Relaxed structures: ScTaO4

In ScTaO4, one Sc atom in 4 was replaced by Ti, Zr or La. All runs used one cell of 24 atoms, in which the atoms and the lattice relaxed.

Ti substituting for Sc in ScTaO4 (C2/c), 1 in 4, spin-polarized, relaxed in PBE:
24
Lattice="0.1592 -5.4319 3.6576 0.1592 5.4319 3.6576 -6.8158 0 0.0688" pbc="T T T"
O -2.463 -0.404 0.928
Ta -0.814 1.091 0.924
O -6.001 -0.425 1.02
O -0.933 -2.232 2.45
O -4.392 3.161 2.515
Ti -5.844 -1.603 2.803
Ta -2.437 -1.096 2.769
O -4.032 0.427 2.773
O -0.841 0.427 2.765
Sc -2.437 3.908 2.769
O -0.481 3.161 3.023
O -3.94 -2.232 3.088
O -6.019 -3.17 4.339
O -2.604 2.286 4.363
Sc -4.06 -3.907 4.622
O -5.688 -0.425 4.587
O -2.41 -0.404 4.611
Ta -4.059 1.091 4.614
Sc -0.654 1.525 4.574
O -2.109 -3.146 4.833
O -5.511 2.262 4.926
O -0.512 0.398 6.392
Ta -5.685 -1.092 6.461
O -4.043 0.398 6.461

Zr substituting for Sc in ScTaO4 (C2/c), 1 in 4, relaxed in PBE:
24
Lattice="0.1506 -5.353 3.7636 0.1506 5.353 3.7636 -6.7551 0 0.0845" pbc="T T T"
O -5.83 -0.377 0.97
O -2.533 -0.327 1.011
Ta -0.832 1.064 0.955
O -0.987 -2.265 2.43
O -4.372 3.078 2.539
O -0.628 0.319 2.786
Zr -5.798 -1.438 2.897
Ta -2.42 -1.055 2.854
O -4.212 0.319 2.922
Sc -2.42 3.913 2.854
O -0.468 3.078 3.17
O -3.853 -2.265 3.279
O -6.012 -3.081 4.413
O -2.616 2.279 4.396
Sc -4.027 -3.89 4.747
O -2.307 -0.327 4.697
Sc -0.662 1.463 4.725
O -5.766 -0.377 4.824
Ta -4.009 1.064 4.754
O -2.074 -3.074 5.076
O -5.432 2.272 5.144
O -3.946 0.363 6.593
O -0.593 0.363 6.643
Ta -5.647 -1.095 6.66

La substituting for Sc in ScTaO4 (C2/c), 1 in 4, relaxed in PBE:
24
Lattice="0.1831 -5.4804 3.7885 0.1831 5.4804 3.7885 -6.9242 0 0.0324" pbc="T T T"
O -5.979 -0.291 0.792
Ta -0.847 1.113 0.931
O -2.616 -0.411 1.01
O -1.133 -2.384 2.461
O -4.418 3.241 2.526
O -0.777 0.368 2.772
La -5.921 -1.462 2.87
Ta -2.459 -1.097 2.853
O -4.141 0.368 2.935
Sc -2.459 4.043 2.853
O -3.786 -2.384 3.246
O -0.501 3.241 3.181
O -2.647 2.265 4.389
O -6.089 -3.229 4.606
Sc -4.036 -4 4.732
O -2.302 -0.411 4.697
Ta -4.071 1.113 4.776
Sc -0.699 1.48 4.764
O -5.864 -0.291 4.947
O -5.57 2.251 4.921
O -2.089 -3.215 5.106
O -3.887 0.426 6.589
Ta -5.738 -1.161 6.658
O -0.666 0.426 6.695
